Trigonal CoNi3GeSi3 from first principles

The starting structure is that of NiSi (P2_13), with 1/4 of the Si replaced by Ge and 1/4 of the Ni replaced by Co in one ordered arrangement.

How was it computed?
r2SCAN: meta-GGA DFT (our DFT code), gave the structure
HSE06: hybrid DFT (our DFT code), relaxed for itself
PBEsol: plane-wave DFT (our DFT code), relaxed for itself

Computing times, on virtual CPUs of a shared AMD EPYC server
Method | k-points | One run
r2SCAN (our DFT code) | 8×8×8 | 74 s on 1 CPU
r2SCAN (VASP) | 8×8×8 | not given
PBEsol (our DFT code) | 8×8×8 | 43 s on 1 CPU
rMS-RPBEl (VASP) | 8×8×8 | not given
r2SCAN+rVV10 (our DFT code) | 8×8×8 | 60 s on 1 CPU
HSE06 (our DFT code) | 7×7×7 | 75 s on 4 CPUs
PBEsol+DMFT (w2dynamics) | 8×8×8 | not given
One run is the wall time to compute the 8-atom cell from scratch, at fixed geometry with those k-points, plus any analysis of its bands, orbitals and charges, which differs between methods. DMFT's k-points and times are for primitive cells, which can have fewer atoms, and one run covers its bands and all the iterations of its loop.

The properties listed below are for a state with no moment on Co or Ni. HSE06 tends to make a metal's bands too wide and its moments too large, so a GGA is often nearer to measurement. The density of states is a broadened average over interpolated bands, and can be 20% or more from the value at the Fermi level itself.

Where are the atoms?
The crystal is trigonal (R3). Its primitive cell in extended XYZ format, in Å:
8
Lattice="-3.1692 1.8297 2.5943 0 -3.6594 2.5943 3.1692 1.8297 2.5943" pbc="T T T"
Si -0.978 -1.24 4.793
Si 1.562 -0.227 4.793
Si -0.585 1.467 4.793
Co 0 0 6.603
Ni 0.909 1.285 2.993
Ni -1.567 0.145 2.993
Ni 0.658 -1.43 2.993
Ge 0 0 1.173

What does the calculation predict?
Property | Method and value
Formation energy (eV/atom) | r2SCAN gives −0.309, HSE06 gives −0.332, PBEsol gives −0.472
Volume per atom (Å³) | r2SCAN gives 11.28, HSE06 gives 11.21, PBEsol gives 11.28
Bulk modulus (GPa) | PBEsol gives 200
Density of states at E_F (states/eV per atom) | r2SCAN gives 0.31, HSE06 gives 0.19, PBEsol gives 0.36
Shear modulus (GPa) | PBEsol gives 70

It has no band gap in r2SCAN, and the states at the Fermi level are mainly Ni d and Co d. It has none in HSE06 either. The machine-learned potential SevenNet-l3i5 disagrees on the shear modulus, giving 41 GPa. The tight-binding model GFN1-xTB has no result, as it relaxes the crystal to another structure. Dynamical mean-field theory (PBEsol+DMFT in w2dynamics; U = 7.3 eV and J = 0.88 eV on Co d; U = 8.5 eV and J = 0.93 eV on Ni d) describes the paramagnet at 600 K. Such results depend on U and J. The paramagnet is a Fermi liquid. It has a mass enhancement of 1.2 and no large unscreened d moment.

What is known of its stability?
At 0 K, PBEsol finds no imaginary vibration at the zone centre.